Relaxed structures: Cs2AgCoF6

In Cs2AgCoF6, every Ag atom was replaced by Na, Cu, In or Au. Each began in the structure of Cs2AgCoF6, and the atoms and the lattice relaxed within its symmetry.

Cs2AgCoF6 (Fm-3m), spin-polarized, relaxed in PBEsol (VASP) (doubtful):
{"group": "Fm-3m", "cell": {"a": 8.666}, "sites": [["Ag", "4b", 0, 0, 0.5], ["Co", "4a", 0, 0, 0], ["Cs", "8c", 0.25, 0.25, 0.25], ["F", "24e", 0, 0, 0.2246]]}

Cs2InCoF6 (Fm-3m), spin-polarized, unstable to distortion according to a learned potential, relaxed in PBEsol (VASP) (doubtful):
{"group": "Fm-3m", "cell": {"a": 8.736}, "sites": [["Co", "4a", 0, 0, 0], ["Cs", "8c", 0.25, 0.25, 0.25], ["F", "24e", 0, 0, 0.2337], ["In", "4b", 0, 0, 0.5]]}

Cs2AuCoF6 (Fm-3m), held on the lattice of Cs2AgCoF6, spin-polarized, relaxed in PBEsol (VASP) (doubtful):
{"group": "Fm-3m", "cell": {"a": 8.666}, "sites": [["Au", "4b", 0, 0, 0.5], ["Co", "4a", 0, 0, 0], ["Cs", "8c", 0.25, 0.25, 0.25], ["F", "24e", 0, 0, 0.2253]]}
